Relaxed structures: GaAlO3

Films of GaAlO3 with (11-20) faces were cut to different thicknesses. Each has the bulk's composition, and bare surfaces. The in-plane lattice was held at the bulk's, and all atoms relaxed.

The (11-20) surface of GaAlO3 (R3c), 4.9 Å film, relaxed in PBE (VASP):
20
Lattice="7.2298 0 0 -0.4877 5.2593 0 0 0 17.4037" pbc="T T F"
O 1.728 2.704 6.543
O 6.449 0.658 6.712
O 3.919 4.448 6.906
Ga 4.557 1.037 7.348
Ga 0.798 1.423 7.415
Al 2.212 4.042 7.595
Al 5.705 4.324 7.618
O 2.777 0.699 8.089
O 0.279 4.363 8.083
O 5.288 2.6 8.198
O 5.044 5.229 9.206
O 0.523 1.733 9.321
O 2.533 3.328 9.315
Al 2.456 1.412 9.808
Al 5.949 1.694 9.785
Ga 0.554 4.052 9.989
Ga 4.313 3.667 10.056
O 4.163 1.818 10.498
O 6.205 3.288 10.692
O 1.972 0.074 10.861

The (11-20) surface of GaAlO3 (R3c), 7.4 Å film, relaxed in PBE (VASP):
30
Lattice="7.2298 0 0 -0.4877 5.2593 0 0 0 19.8722" pbc="T T F"
O 1.759 2.714 6.467
O 6.478 0.685 6.71
O 3.925 4.518 6.84
Ga 0.813 1.457 7.345
Ga 4.592 1.067 7.464
Al 2.248 4.075 7.484
Al 5.696 4.326 7.594
O 0.278 4.306 8.038
O 2.752 0.711 8.13
O 5.242 2.641 8.298
O 5.021 5.249 9.112
O 2.575 3.322 9.166
O 0.509 1.754 9.294
Al 2.382 1.51 9.825
Ga 0.63 3.741 9.826
Al 5.997 1.51 10.047
Ga 4.245 3.741 10.046
O 4.124 1.754 10.578
O 6.189 3.322 10.706
O 1.406 5.249 10.76
O 1.627 2.641 11.574
O 6.367 0.711 11.742
O 3.893 4.306 11.835
Al 2.081 4.326 12.278
Ga 0.977 1.067 12.408
Al 5.863 4.075 12.388
Ga 4.428 1.457 12.527
O 0.31 4.518 13.033
O 2.863 0.685 13.162
O 5.374 2.714 13.405

The (11-20) surface of GaAlO3 (R3c), 9.9 Å film, relaxed in PBE (VASP):
40
Lattice="7.2298 0 0 -0.4877 5.2593 0 0 0 22.3406" pbc="T T F"
O 1.76 2.736 6.451
O 6.495 0.692 6.708
O 3.93 4.516 6.841
Ga 0.835 1.472 7.337
Ga 4.58 1.058 7.47
Al 2.242 4.082 7.491
Al 5.721 4.341 7.592
O 2.743 0.718 8.144
O 0.286 4.301 8.074
O 5.257 2.64 8.315
O 5.506 0.005 9.087
O 2.586 3.334 9.156
O 0.517 1.764 9.266
Al 2.341 1.515 9.88
Ga 0.658 3.774 9.886
Al 6.019 1.562 9.953
Ga 4.251 3.737 9.995
O 4.125 1.749 10.558
O 6.171 3.348 10.729
O 1.397 5.248 10.873
O 1.641 2.618 11.468
O 6.415 0.719 11.612
O 3.881 4.379 11.782
Ga 4.495 1.108 12.345
Al 5.775 4.192 12.388
Ga 0.902 1.145 12.454
Al 2.097 4.145 12.46
O 0.273 4.393 13.075
O 2.83 0.704 13.184
O 5.262 2.635 13.253
O 5.501 0.011 14.026
O 2.499 3.348 14.197
O 0.53 1.672 14.267
Al 5.965 1.711 14.749
Al 2.486 1.452 14.849
Ga 4.336 3.687 14.871
Ga 0.591 4.102 15.004
O 4.174 1.886 15.5
O 6.251 3.321 15.633
O 2.004 0.107 15.89
